Relaxed structures: P

In pure P, one P atom in 24 (site 4 of 4) was replaced by C or Se. All runs used one cell of 24 atoms, in which the atoms and the lattice relaxed.

P (Amm2), relaxed in HSE06+D3(BJ) (our DFT code):
{"group": "Amm2", "cell": {"a": 3.224, "b": 9.466, "c": 7.559}, "sites": [["P", "2a", 0, 0, 0.9544], ["P", "2b", 0.5, 0, 0.1394], ["P", "4d", 0, 0.1217, 0.495], ["P", "4e", 0.5, 0.1851, 0.317]]}

P (Amm2), relaxed in LDA (CP2K):
{"group": "Amm2", "cell": {"a": 3.227, "b": 9.395, "c": 7.648}, "sites": [["P", "2a", 0, 0, 0.0435], ["P", "2b", 0.5, 0, 0.8591], ["P", "4d", 0, 0.1248, 0.506], ["P", "4e", 0.5, 0.189, 0.6838]]}

C substituting for P (site 4 of 4) in P (Amm2), 1 in 24, relaxed in r2SCAN+D3(BJ) (our DFT code):
24
Lattice="0 -0.0299 7.7665 -6.4604 -4.7971 3.9028 6.4604 -4.7971 3.9028" pbc="T T T"
P -1.616 -1.776 2.51
P 1.615 -1.798 2.513
P -0.006 -1.115 3.827
P -1.608 -4.826 4.995
P 1.615 -4.828 4.985
P 4.839 -4.826 4.995
P -4.845 -4.719 5.159
P -1.664 -3.032 6.289
P 1.615 -3.022 6.329
P -1.614 -6.573 6.413
P 1.615 -6.557 6.405
P -3.424 -3.569 7.536
P -3.224 -5.912 7.729
P 0.002 -5.915 7.74
P 3.228 -5.915 7.74
P -0.042 -3.598 7.68
P 3.272 -3.598 7.68
P -1.566 -7.829 10.192
C 1.615 -8.291 10.353
P 0.194 -8.366 11.438
P -0.003 -4.891 11.354
P 3.234 -4.891 11.354
P -6.407 -4.805 11.443
P -3.283 -4.805 11.443

C substituting for P (site 4 of 4) in P (Amm2), 1 in 24, relaxed in rVV10 (our DFT code):
24
Lattice="0 -0.0384 7.889 -6.5425 -4.8678 3.9693 6.5425 -4.8678 3.9693" pbc="T T T"
P -1.639 -1.81 2.561
P 1.636 -1.837 2.566
P -0.007 -1.141 3.905
P -1.628 -4.903 5.074
P 1.636 -4.902 5.062
P 4.899 -4.903 5.074
P -4.907 -4.798 5.234
P -1.687 -3.073 6.377
P 1.636 -3.057 6.428
P -1.632 -6.678 6.531
P 1.636 -6.656 6.526
P -3.474 -3.612 7.652
P -0.046 -3.633 7.811
P 3.317 -3.633 7.811
P -3.265 -6.009 7.875
P 0 -5.997 7.885
P 3.272 -5.997 7.885
P -1.584 -7.941 10.346
C 1.636 -8.438 10.515
P -0.003 -4.986 11.527
P 3.274 -4.986 11.527
P 0.203 -8.479 11.621
P -6.493 -4.887 11.615
P -3.321 -4.887 11.615

C substituting for P (site 4 of 4) in P (Amm2), 1 in 24, relaxed in r2SCAN+rVV10 (our DFT code):
24
Lattice="0 -0.0155 7.8395 -6.4698 -4.8154 3.9305 6.4698 -4.8154 3.9305" pbc="T T T"
P -1.62 -1.775 2.537
P 1.617 -1.799 2.538
P -0.006 -1.109 3.852
P -1.609 -4.845 5.04
P 1.617 -4.844 5.032
P 4.844 -4.845 5.04
P -4.852 -4.74 5.205
P -1.666 -3.046 6.329
P 1.617 -3.032 6.371
P -1.615 -6.59 6.468
P 1.617 -6.569 6.462
P -3.43 -3.573 7.584
P -0.042 -3.6 7.729
P 3.277 -3.6 7.729
P -3.229 -5.925 7.782
P 0.001 -5.923 7.797
P 3.234 -5.923 7.797
P -1.568 -7.862 10.26
C 1.617 -8.327 10.427
P 0.195 -8.388 11.514
P -0.002 -4.901 11.47
P 3.237 -4.901 11.47
P -6.417 -4.811 11.561
P -3.288 -4.811 11.561

C substituting for P (site 4 of 4) in P (Amm2), 1 in 24, relaxed in HSE06+D3(BJ) (our DFT code):
24
Lattice="0 -0.0561 7.4549 -6.4162 -4.5166 3.7634 6.4162 -4.5166 3.7634" pbc="T T T"
P -1.613 -1.781 2.402
P 1.604 -1.803 2.402
P -0.006 -1.119 3.717
P 1.604 -4.554 4.791
P -1.597 -4.547 4.797
P 4.806 -4.547 4.797
P -4.812 -4.447 4.954
P -1.658 -2.756 6.058
P 1.604 -2.746 6.077
P -1.595 -6.298 6.165
P 1.604 -6.286 6.17
P -3.392 -3.331 7.302
P -0.036 -3.337 7.428
P 3.244 -3.337 7.428
P -3.202 -5.636 7.481
P 0.002 -5.621 7.497
P 3.206 -5.621 7.497
P -1.55 -7.273 9.821
C 1.604 -7.744 9.991
P -0.003 -4.644 10.841
P 3.212 -4.644 10.841
P -6.363 -4.544 10.922
P -3.261 -4.544 10.922
P 0.184 -7.848 11.065

C substituting for P (site 4 of 4) in P (Amm2), 1 in 24, relaxed in LDA (CP2K):
24
Lattice="0 -0.0817 7.4453 -6.4401 -4.5358 3.7743 6.4401 -4.5358 3.7743" pbc="T T T"
P -1.619 -1.814 2.392
P 1.61 -1.845 2.388
P -0.006 -1.172 3.728
P -1.608 -4.566 4.811
P 1.61 -4.57 4.789
P 4.828 -4.566 4.811
P -4.83 -4.471 4.978
P -1.68 -2.746 6.052
P 1.61 -2.722 6.058
P -1.601 -6.35 6.167
P 1.61 -6.327 6.161
P -3.398 -3.361 7.334
P -0.038 -3.33 7.428
P 3.258 -3.33 7.428
P -3.214 -5.708 7.502
P 0.003 -5.653 7.502
P 3.217 -5.653 7.502
P -1.54 -7.282 9.827
C 1.61 -7.832 10.063
P -0.015 -4.706 10.828
P 3.235 -4.706 10.828
P -3.28 -4.57 10.919
P 0.177 -7.897 11.108
P 0.06 -9.106 14.694

Se substituting for P (site 4 of 4) in P (Amm2), 1 in 24, relaxed in r2SCAN+D3(BJ) (our DFT code):
24
Lattice="0 0.1335 7.9567 -6.4979 -4.8592 3.8977 6.4979 -4.8592 3.8977" pbc="T T T"
P -1.619 -1.704 2.503
P 1.624 -1.663 2.456
P 0.014 -1.113 3.841
P -4.873 -4.894 4.825
P -1.643 -4.823 5.003
P 1.624 -4.797 5.005
P 4.892 -4.823 5.003
P -1.63 -6.563 6.401
P 1.624 -6.57 6.361
P 1.624 -3.066 6.435
P -1.633 -3.048 6.46
P -0.057 -0.031 7.591
P -3.263 -5.973 7.739
P 0.015 -6 7.741
P 3.234 -6 7.741
P 0.007 -3.662 7.78
P 3.242 -3.662 7.78
P -3.121 -3.651 7.952
P -1.616 -7.907 10.358
Se 1.624 -7.632 10.679
P -3.192 -4.89 11.488
P -0.008 -4.664 11.577
P 3.257 -4.664 11.577
P -0.128 -8.51 11.85

Se substituting for P (site 4 of 4) in P (Amm2), 1 in 24, relaxed in rVV10 (our DFT code):
24
Lattice="0 0.1463 8.0082 -6.5866 -4.9285 3.9162 6.5866 -4.9285 3.9162" pbc="T T T"
P -1.643 -1.734 2.515
P 1.647 -1.687 2.465
P 0.012 -1.138 3.881
P -4.94 -4.937 4.828
P -1.667 -4.885 5.009
P 1.647 -4.864 5.013
P 4.96 -4.885 5.009
P -1.651 -6.663 6.431
P 1.647 -6.672 6.398
P -1.654 -3.075 6.511
P 1.647 -3.101 6.474
P -0.057 -0.034 7.603
P -3.305 -6.066 7.797
P 0.015 -6.095 7.803
P 3.278 -6.095 7.803
P 0.011 -3.709 7.848
P 3.282 -3.709 7.848
P -3.157 -3.694 8.029
P -1.64 -8.003 10.427
Se 1.647 -7.701 10.754
P -3.237 -4.962 11.52
P -0.008 -4.716 11.611
P 3.302 -4.716 11.611
P -0.136 -8.623 11.945

Se substituting for P (site 4 of 4) in P (Amm2), 1 in 24, relaxed in r2SCAN+rVV10 (our DFT code):
24
Lattice="0 0.1333 8.0053 -6.5075 -4.8732 3.9218 6.5075 -4.8732 3.9218" pbc="T T T"
P -1.621 -1.708 2.518
P 1.627 -1.664 2.468
P 0.014 -1.116 3.858
P -4.881 -4.904 4.859
P -1.646 -4.837 5.039
P 1.627 -4.812 5.039
P 4.899 -4.837 5.039
P -1.632 -6.581 6.44
P 1.627 -6.587 6.399
P -1.637 -3.058 6.499
P 1.627 -3.076 6.471
P -0.058 -0.035 7.647
P -3.268 -5.99 7.78
P 0.015 -6.017 7.782
P 3.239 -6.017 7.782
P 0.007 -3.673 7.82
P 3.246 -3.673 7.82
P -3.125 -3.661 7.996
P -1.617 -7.931 10.42
Se 1.627 -7.654 10.747
P -3.196 -4.908 11.569
P -0.009 -4.681 11.659
P 3.263 -4.681 11.659
P -0.129 -8.535 11.918

Se substituting for P (site 4 of 4) in P (Amm2), 1 in 24, relaxed in LDA (CP2K):
24
Lattice="0 0.1541 7.7504 -6.4666 -4.5345 3.7786 6.4666 -4.5345 3.7786" pbc="T T T"
P -1.605 -1.72 2.402
P 1.617 -1.673 2.381
P 0.004 -1.104 3.771
P -4.85 -4.524 4.722
P -1.63 -4.469 4.868
P 1.617 -4.461 4.86
P 4.864 -4.469 4.868
P 1.617 -6.276 6.133
P -1.628 -6.255 6.181
P -1.602 -2.68 6.296
P 1.617 -2.727 6.288
P -0.045 0.013 7.363
P 0.018 -5.703 7.532
P 3.215 -5.703 7.532
P -3.237 -5.639 7.55
P 0.005 -3.37 7.625
P 3.228 -3.37 7.625
P -3.127 -3.314 7.75
P -1.631 -7.215 10.075
Se 1.617 -6.987 10.258
P -3.189 -4.522 11.141
P -0.01 -4.3 11.208
P 3.244 -4.3 11.208
P -0.106 -7.849 11.528
